Crystal record: Ca2Mg4Se3S3 (P2/m)

Ca2Mg4Se3S3 was derived from CaMg2S3 (P-3m1) by making a 1 + 1 superlattice of S and Se (11-20) planes ({110} on the underlying cubic axes).

The geometry is from HSE06 (VASP, 450 eV cutoff) under symmetry constraints. Values from r2SCAN (VASP), the machine-learned potential PET-OMat-S+D3(BJ) and SCAN (VASP) follow a separate relaxation.

Computing times, on virtual CPUs of a shared Intel Xeon server
Method | k-points | One run
HSE06 (VASP) | 4×3×2 | 5.3 min on 8 CPUs
r2SCAN (VASP) | 6×4×3 | 2.6 min on 2 CPUs
SCAN (VASP) | 6×4×3 | 3.2 min on 4 CPUs
TASK (VASP) | 6×4×3 | 6.3 min on 1 CPU
DD-RSH-CAM (VASP) | 4×2×2 | 4.9 min on 4 CPUs
PET-OMat-S+D3(BJ) | n/a | under 1 s on 1 CPU
One run is the wall time to compute the 12-atom cell from scratch, at fixed geometry with those k-points, plus any analysis of its bands, orbitals and charges, which differs between methods. One run of DD-RSH-CAM (VASP) leaves out the run for its permittivity. Semilocal runs correct the energies, forces and stresses of HSE06 (VASP) for a coarse k-mesh, and a single run's time leaves them out.

The formation energy's elemental references include the S8 molecule. The HSE06 k-mesh is coarse, which can put its gap about 0.05 eV off.

Band gap (eV): HSE06 gives 3.56, r2SCAN gives 3.08, SCAN gives 3.08
Formation energy (eV/atom): HSE06 gives −1.697, r2SCAN gives −1.799, PET-OMat-S+D3(BJ) gives −1.665
Volume per atom (Å³): HSE06 gives 20.74, r2SCAN gives 20.81, PET-OMat-S+D3(BJ) gives 20.24, SCAN gives 20.65
Bulk modulus (GPa): PET-OMat-S+D3(BJ) gives 66
Harmonic-mean hole mass (m_e): HSE06 gives 0.45, r2SCAN gives 0.48, SCAN gives 0.48

In HSE06 the gap is nearly direct in this ordered cell; the valence edge is mainly Se p and S p.

At 0 K, PET-OMat-S+D3(BJ) finds no imaginary vibration in a supercell of 48 atoms.

Monoclinic, P2/m (No. 10), with a = 6.725 Å, b = 3.886 Å, c = 9.525 Å, β = 90.0°
Mg 2m (0.333, 0, 0.659), 2n (0.166, 1/2, 0.341)
Se 1c (0, 0, 1/2), 2m (0.334, 0, 0.187)
S 1h (1/2, 1/2, 1/2), 2n (0.167, 1/2, 0.816)
Ca 1a (0, 0, 0), 1e (1/2, 1/2, 0)